Relaxed structures: SnPtS2Te2

Biaxial strain was applied to SnPtS2Te2 in the (001) plane. Positive strain is tensile. Indices refer to the conventional cell of the ordered crystal (P2/m). The atoms and the rest of the lattice relaxed, so that the only stress is the imposed one.

SnPtS2Te2 (P2/m), relaxed in rev-vdW-DF2 (VASP):
{"group": "P2/m", "cell": {"a": 5.749, "b": 3.931, "c": 6.668, "beta": 95.52}, "sites": [["Pt", "1a", 0, 0, 0], ["S", "2m", 0.2242, 0, 0.7118], ["Sn", "1f", 0, 0.5, 0.5], ["Te", "2n", 0.2826, 0.5, 0.164]]}

SnPtS2Te2 (P2/m), relaxed in LDA (SIESTA):
{"group": "P2/m", "cell": {"a": 5.476, "b": 3.915, "c": 6.645, "beta": 95.81}, "sites": [["Pt", "1a", 0, 0, 0], ["S", "2m", 0.2313, 0, 0.7152], ["Sn", "1f", 0, 0.5, 0.5], ["Te", "2n", 0.2974, 0.5, 0.1663]]}

SnPtS2Te2 (P2/m), -2.4% biaxial strain in the (001) plane, relaxed in rev-vdW-DF2 (VASP):
{"group": "P2/m", "cell": {"a": 5.61, "b": 3.837, "c": 6.771, "beta": 93.9}, "sites": [["Pt", "1a", 0, 0, 0], ["S", "2m", 0.2291, 0, 0.7098], ["Sn", "1f", 0, 0.5, 0.5], ["Te", "2n", 0.2907, 0.5, 0.163]]}

SnPtS2Te2 (P2/m), -2.4% biaxial strain in the (001) plane, relaxed in LDA (SIESTA):
{"group": "P2/m", "cell": {"a": 5.347, "b": 3.82, "c": 6.78, "beta": 94.12}, "sites": [["Pt", "1a", 0, 0, 0], ["S", "2m", 0.2355, 0, 0.7141], ["Sn", "1f", 0, 0.5, 0.5], ["Te", "2n", 0.3051, 0.5, 0.1651]]}

SnPtS2Te2 (P2/m), -1.2% biaxial strain in the (001) plane, relaxed in rev-vdW-DF2 (VASP):
{"group": "P2/m", "cell": {"a": 5.679, "b": 3.885, "c": 6.717, "beta": 94.68}, "sites": [["Pt", "1a", 0, 0, 0], ["S", "2m", 0.2267, 0, 0.7107], ["Sn", "1f", 0, 0.5, 0.5], ["Te", "2n", 0.2867, 0.5, 0.1633]]}

SnPtS2Te2 (P2/m), -1.2% biaxial strain in the (001) plane, relaxed in LDA (SIESTA):
{"group": "P2/m", "cell": {"a": 5.413, "b": 3.867, "c": 6.708, "beta": 94.95}, "sites": [["Pt", "1a", 0, 0, 0], ["S", "2m", 0.2334, 0, 0.7145], ["Sn", "1f", 0, 0.5, 0.5], ["Te", "2n", 0.3012, 0.5, 0.1657]]}

SnPtS2Te2 (P2/m), +1.2% biaxial strain in the (001) plane, relaxed in rev-vdW-DF2 (VASP):
{"group": "P2/m", "cell": {"a": 5.809, "b": 3.979, "c": 6.627, "beta": 96.31}, "sites": [["Pt", "1a", 0, 0, 0], ["S", "2m", 0.222, 0, 0.713], ["Sn", "1f", 0, 0.5, 0.5], ["Te", "2n", 0.2789, 0.5, 0.1647]]}

SnPtS2Te2 (P2/m), +1.2% biaxial strain in the (001) plane, relaxed in LDA (SIESTA):
{"group": "P2/m", "cell": {"a": 5.537, "b": 3.961, "c": 6.59, "beta": 96.67}, "sites": [["Pt", "1a", 0, 0, 0], ["S", "2m", 0.2294, 0, 0.7162], ["Sn", "1f", 0, 0.5, 0.5], ["Te", "2n", 0.294, 0.5, 0.1671]]}

SnPtS2Te2 (P2/m), +2.4% biaxial strain in the (001) plane, relaxed in rev-vdW-DF2 (VASP):
{"group": "P2/m", "cell": {"a": 5.886, "b": 4.026, "c": 6.586, "beta": 97.41}, "sites": [["Pt", "1a", 0, 0, 0], ["S", "2m", 0.2194, 0, 0.7151], ["Sn", "1f", 0, 0.5, 0.5], ["Te", "2n", 0.2746, 0.5, 0.1666]]}

SnPtS2Te2 (P2/m), +2.4% biaxial strain in the (001) plane, relaxed in LDA (SIESTA):
{"group": "P2/m", "cell": {"a": 5.611, "b": 4.008, "c": 6.533, "beta": 97.63}, "sites": [["Pt", "1a", 0, 0, 0], ["S", "2m", 0.2271, 0, 0.7177], ["Sn", "1f", 0, 0.5, 0.5], ["Te", "2n", 0.29, 0.5, 0.1681]]}

SnPtS2Te2 (P2/m), +2.4% biaxial strain in the (001) plane, other dimensions held, relaxed in rev-vdW-DF2 (VASP):
{"group": "P2/m", "cell": {"a": 5.886, "b": 4.026, "c": 6.67, "beta": 95.65}, "sites": [["Pt", "1a", 0, 0, 0], ["S", "2m", 0.2177, 0, 0.7108], ["Sn", "1f", 0, 0.5, 0.5], ["Te", "2n", 0.2723, 0.5, 0.1605]]}

SnPtS2Te2 (P2/m), +2.4% biaxial strain in the (001) plane, other dimensions held, relaxed in LDA (SIESTA):
{"group": "P2/m", "cell": {"a": 5.61, "b": 4.008, "c": 6.645, "beta": 95.99}, "sites": [["Pt", "1a", 0, 0, 0], ["S", "2m", 0.2248, 0, 0.7145], ["Sn", "1f", 0, 0.5, 0.5], ["Te", "2n", 0.2873, 0.5, 0.1628]]}
